Relaxed structures from a DFT study of Te on As's site in InAs (F-43m)

They can include metastable forms, forms that only their symmetry keeps from distorting, and reference structures, such as a clean host or a free molecule. Many lattices were held, and may come from another functional.

A supercell with the defect (31 As, 32 In and 1 Te atoms, charge +1), relaxed in r2SCAN:
64
Lattice="0 12.2627 0 -12.2627 0 0 0 0 12.2627" pbc="T T T"
In -6.116 -0.001 0.001
In -3.083 3.064 0.001
In -0.001 6.146 0.001
In -9.198 9.178 0.001
Te -10.73 1.532 1.532
As -4.598 1.533 1.532
As -7.636 4.626 1.55
As -1.559 4.626 1.514
As -10.729 7.664 1.532
As -4.598 7.665 1.532
As -7.636 10.703 1.514
As -1.559 10.703 1.55
In -6.116 3.064 3.066
In -9.198 6.146 3.066
In -3.08 6.144 3.074
In -6.118 9.182 3.074
In -0.001 9.178 3.066
In -3.083 12.261 3.066
In -0.137 3.201 3.203
In -9.061 12.124 3.202
As -1.559 1.515 4.624
As -7.637 1.551 4.624
As -10.711 4.626 4.625
As -4.599 4.602 4.601
As -7.661 7.664 4.601
As -1.536 7.665 4.601
As -10.748 10.703 4.624
As -4.598 10.728 4.601
In -9.198 3.064 6.149
In -3.08 3.072 6.146
In -6.13 6.133 6.135
In -0.008 6.144 6.146
In -9.191 9.182 6.146
In -3.069 9.194 6.135
In -6.118 12.256 6.146
In -0.001 12.261 6.148
As -10.729 1.533 7.663
As -4.598 1.534 7.663
As -7.661 4.602 7.663
As -1.535 4.602 7.664
As -10.729 7.665 7.663
As -4.597 7.665 7.664
As -7.66 10.728 7.663
As -1.535 10.728 7.663
In -9.198 -0.001 9.181
In -6.118 3.072 9.184
In -0.001 3.064 9.181
In -9.191 6.144 9.184
In -3.068 6.133 9.196
In -6.13 9.194 9.195
In -0.008 9.182 9.184
In -3.081 12.255 9.184
As -7.636 1.516 10.702
As -1.559 1.551 10.702
As -10.747 4.626 10.702
As -4.597 4.602 10.726
As -7.66 7.665 10.725
As -1.535 7.664 10.726
As -10.71 10.703 10.702
As -4.598 10.728 10.726
In -9.062 3.2 12.127
In -0.137 12.124 12.126
In -6.118 6.144 12.256
In -3.081 9.182 12.256

A supercell with the defect (107 As, 108 In and 1 Te atoms, charge +1), relaxed in r2SCAN:
216
Lattice="0 18.3941 0 -18.3941 0 0 0 0 18.3941" pbc="T T T"
In -12.238 0.005 0.003
In -3.09 3.062 0.004
In -18.389 6.156 0.003
In -15.332 15.304 0.004
In -9.193 15.327 -0.002
Te -16.86 1.533 1.532
As -10.714 1.533 1.532
As -4.614 1.533 1.534
As -13.763 4.631 1.549
As -7.664 4.601 1.532
As -1.564 4.63 1.515
As -16.861 7.68 1.532
As -10.72 7.675 1.539
As -4.609 7.675 1.527
As -13.793 10.731 1.533
As -7.665 10.728 1.533
As -1.535 10.73 1.533
As -16.861 13.78 1.534
As -10.718 13.783 1.528
As -4.612 13.782 1.538
As -13.764 16.83 1.515
As -7.665 16.859 1.534
As -1.566 16.828 1.552
In -3.092 0.002 3.064
In -12.238 3.062 3.061
In -6.138 3.072 3.072
In -9.193 6.134 3.067
In -15.332 6.155 3.061
In -3.091 6.157 3.072
In -12.261 9.201 3.067
In -6.136 9.201 3.068
In -0.005 9.203 3.071
In -15.322 12.256 3.072
In -9.191 12.256 3.069
In -3.069 12.257 3.067
In -18.392 15.302 3.064
In -12.236 15.303 3.072
In -6.137 15.325 3.067
In -9.19 18.39 3.072
In -0.142 3.206 3.208
In -15.188 18.251 3.208
As -13.764 1.55 4.629
As -7.664 1.533 4.601
As -1.566 1.513 4.631
As -16.845 4.63 4.63
As -10.727 4.601 4.601
As -4.602 4.602 4.602
As -13.793 7.667 4.601
As -7.665 7.665 4.601
As -1.536 7.668 4.601
As -16.862 10.73 4.601
As -10.729 10.729 4.601
As -4.601 10.729 4.601
As -13.793 13.792 4.602
As -7.665 13.793 4.601
As -1.537 13.79 4.603
As -16.881 16.828 4.631
As -10.727 16.858 4.602
As -4.604 16.857 4.603
In -6.136 -0.002 6.135
In -9.193 3.068 6.133
In -12.26 6.133 6.132
In -6.134 6.136 6.136
In -15.327 9.201 6.133
In -9.196 9.198 6.134
In -3.07 9.2 6.136
In -12.258 12.26 6.136
In -6.132 12.262 6.134
In -0.002 12.258 6.135
In -9.194 15.324 6.136
In -3.068 15.326 6.134
In -18.392 0.002 6.157
In -15.332 3.062 6.155
In -3.092 3.072 6.158
In -0.006 6.157 6.157
In -15.322 15.302 6.158
In -12.237 18.388 6.157
As -16.862 1.532 7.679
As -10.719 1.538 7.676
As -4.611 1.527 7.677
As -13.793 4.601 7.666
As -7.665 4.601 7.666
As -1.536 4.601 7.668
As -16.856 7.676 7.676
As -10.73 7.664 7.664
As -4.6 7.666 7.666
As -13.793 10.729 7.665
As -7.665 10.729 7.666
As -1.536 10.729 7.667
As -16.867 13.783 7.677
As -10.729 13.794 7.666
As -4.6 13.794 7.665
As -13.793 16.858 7.668
As -7.665 16.858 7.667
As -1.537 16.857 7.669
In -3.069 -0.002 9.202
In -12.26 3.068 9.2
In -6.137 3.07 9.203
In -0.004 3.071 9.203
In -15.326 6.134 9.2
In -9.196 6.134 9.197
In -3.07 6.136 9.2
In -12.26 9.198 9.197
In -6.133 9.199 9.199
In -0.004 9.203 9.203
In -15.323 12.257 9.203
In -9.195 12.261 9.198
In -3.069 12.262 9.198
In -12.258 15.324 9.2
In -6.132 15.325 9.198
In -0.002 15.325 9.202
In -15.324 18.388 9.203
In -9.192 18.391 9.202
As -13.794 1.532 10.729
As -7.665 1.533 10.73
As -1.535 1.533 10.73
As -16.861 4.601 10.729
As -10.728 4.601 10.729
As -4.6 4.601 10.731
As -13.793 7.666 10.729
As -7.665 7.665 10.73
As -1.535 7.665 10.731
As -16.861 10.73 10.73
As -10.729 10.729 10.73
As -4.6 10.729 10.731
As -13.793 13.794 10.731
As -7.665 13.794 10.73
As -1.536 13.793 10.731
As -16.862 16.859 10.731
As -10.729 16.859 10.73
As -4.601 16.858 10.73
In -12.261 -0.001 12.258
In -15.323 3.071 12.256
In -9.192 3.069 12.258
In -3.067 3.068 12.258
In -12.257 6.137 12.258
In -6.132 6.135 12.262
In -0.001 6.134 12.258
In -15.324 9.202 12.257
In -9.196 9.199 12.261
In -3.068 9.198 12.262
In -12.259 12.263 12.261
In -6.133 12.261 12.261
In -0.003 12.257 12.257
In -15.327 15.327 12.259
In -9.196 15.326 12.262
In -3.07 15.324 12.26
In -6.137 18.391 12.257
In -0.005 18.39 12.257
As -16.861 1.533 13.781
As -10.718 1.527 13.784
As -4.61 1.538 13.784
As -13.792 4.602 13.79
As -7.664 4.601 13.794
As -1.535 4.601 13.792
As -16.866 7.676 13.783
As -10.728 7.666 13.794
As -4.599 7.664 13.796
As -13.793 10.731 13.793
As -7.664 10.73 13.795
As -1.535 10.729 13.794
As -16.856 13.784 13.784
As -10.729 13.795 13.795
As -4.601 13.794 13.795
As -13.793 16.859 13.793
As -7.665 16.859 13.794
As -1.536 16.859 13.792
In -15.331 0.004 15.305
In -9.192 -0.001 15.326
In -18.39 3.063 15.305
In -12.236 3.074 15.301
In -6.135 3.068 15.325
In -9.192 6.136 15.324
In -3.066 6.133 15.326
In -15.32 6.158 15.301
In -12.258 9.201 15.323
In -6.131 9.198 15.325
In -0.001 9.202 15.326
In -15.326 12.259 15.325
In -9.196 12.263 15.326
In -3.07 12.26 15.324
In -12.26 15.327 15.325
In -6.134 15.324 15.324
In -0.006 15.303 15.302
In -3.092 18.388 15.303
As -13.763 1.517 16.828
As -1.564 1.55 16.83
As -16.877 4.632 16.828
As -16.844 16.829 16.83
As -7.663 1.533 16.859
As -10.725 4.602 16.858
As -4.601 4.601 16.858
As -13.792 7.669 16.857
As -7.664 7.666 16.859
As -1.535 7.667 16.859
As -16.861 10.73 16.859
As -10.728 10.73 16.859
As -4.6 10.729 16.859
As -13.793 13.793 16.858
As -7.665 13.794 16.859
As -1.536 13.792 16.859
As -10.727 16.859 16.859
As -4.603 16.858 16.859
In -15.187 3.207 18.252
In -0.143 18.251 18.254
In -9.189 3.072 18.388
In -6.135 6.134 18.391
In -12.237 6.158 18.385
In -15.322 9.204 18.388
In -9.194 9.201 18.391
In -3.067 9.202 18.392
In -12.26 12.26 18.392
In -6.138 12.256 18.39
In -0.005 12.257 18.389
In -3.092 15.302 18.388
In -6.137 18.389 18.39

A supercell with the defect (31 As, 32 In and 1 Te atoms, charge +1), relaxed in HSE06 with r2SCAN's correction to the forces for the k-mesh:
64
Lattice="0 12.2189 0 -12.2189 0 0 0 0 12.2189" pbc="T T T"
In -3.074 3.053 0.001
In -0.001 6.125 0
In -9.164 9.144 0
In -6.093 12.217 0.001
Te -10.691 1.527 1.526
As -4.582 1.527 1.527
As -7.61 4.608 1.545
As -1.553 4.608 1.509
As -10.691 7.636 1.527
As -4.581 7.638 1.526
As -7.61 10.665 1.509
As -1.552 10.665 1.544
In -6.093 3.054 3.057
In -9.164 6.126 3.056
In -3.069 6.122 3.062
In -0.001 9.145 3.055
In -6.096 9.15 3.062
In -3.073 12.217 3.055
In -0.134 3.187 3.189
In -9.031 12.083 3.188
As -7.611 1.545 4.607
As -1.553 1.51 4.607
As -10.673 4.608 4.608
As -4.582 4.587 4.585
As -7.633 7.638 4.585
As -1.53 7.637 4.585
As -10.709 10.666 4.607
As -4.582 10.689 4.585
In -9.165 3.053 6.128
In -3.068 3.062 6.123
In -6.108 6.111 6.113
In -0.007 6.122 6.124
In -9.158 9.151 6.123
In -3.058 9.161 6.113
In -6.096 12.213 6.124
In -0.002 12.217 6.127
As -10.692 1.527 7.636
As -4.581 1.529 7.636
As -7.633 4.586 7.636
As -1.53 4.586 7.636
As -10.69 7.638 7.636
As -4.581 7.637 7.637
As -7.632 10.689 7.636
As -1.53 10.689 7.636
In -0.002 3.053 9.147
In -9.165 12.217 9.147
In -6.097 3.061 9.151
In -9.158 6.122 9.151
In -3.057 6.111 9.164
In -6.107 9.161 9.162
In -0.007 9.15 9.151
In -3.069 12.213 9.151
As -7.61 1.509 10.665
As -1.553 1.545 10.665
As -10.709 4.608 10.665
As -4.582 4.586 10.688
As -7.632 7.637 10.687
As -1.529 7.638 10.688
As -10.673 10.665 10.665
As -4.581 10.689 10.687
In -9.031 3.187 12.085
In -0.134 12.083 12.085
In -6.096 6.122 12.213
In -3.069 9.15 12.212

A supercell with the defect (31 As, 32 In and 1 Te atoms, charge +1), relaxed in PBEsol with r2SCAN's correction to the forces for the k-mesh:
64
Lattice="0 12.2452 0 -12.2452 0 0 0 0 12.2452" pbc="T T T"
In -3.08 3.059 0.001
In 0 6.139 0.001
In -9.184 9.164 0
In -6.106 12.244 0.001
Te -10.713 1.532 1.529
As -4.592 1.53 1.531
As -7.625 4.619 1.55
As -1.557 4.618 1.51
As -10.714 7.653 1.531
As -4.591 7.654 1.53
As -7.626 10.688 1.51
As -1.558 10.687 1.551
In -6.106 3.06 3.063
In -9.184 6.139 3.062
In -3.074 6.135 3.067
In -6.111 9.171 3.068
In -0.002 9.164 3.062
In -3.081 12.242 3.063
In -0.135 3.192 3.196
In -9.053 12.11 3.195
As -1.558 1.509 4.618
As -7.627 1.551 4.618
As -10.694 4.619 4.618
As -4.591 4.596 4.594
As -7.649 7.654 4.594
As -1.535 7.653 4.596
As -10.736 10.688 4.618
As -4.593 10.711 4.597
In -9.186 3.06 6.141
In -3.073 3.068 6.135
In -6.121 6.124 6.125
In -0.006 6.135 6.136
In -9.178 9.172 6.135
In -3.066 9.18 6.127
In -6.111 12.24 6.136
In -0.002 12.242 6.142
As -10.715 1.53 7.653
As -4.591 1.533 7.652
As -7.65 4.596 7.652
As -1.532 4.596 7.652
As -10.713 7.655 7.652
As -4.592 7.651 7.654
As -7.649 10.712 7.652
As -1.535 10.71 7.654
In -9.184 -0.001 9.167
In -6.11 3.069 9.171
In -0.001 3.06 9.167
In -9.178 6.135 9.171
In -3.062 6.123 9.184
In -6.12 9.182 9.182
In -0.006 9.171 9.172
In -3.075 12.24 9.172
As -7.624 1.512 10.686
As -1.557 1.551 10.688
As -10.733 4.619 10.686
As -4.591 4.596 10.711
As -7.648 7.653 10.71
As -1.532 7.654 10.711
As -10.693 10.688 10.687
As -4.591 10.712 10.71
In -9.05 3.194 12.111
In -0.134 12.109 12.113
In -6.109 6.135 12.239
In -3.074 9.171 12.238
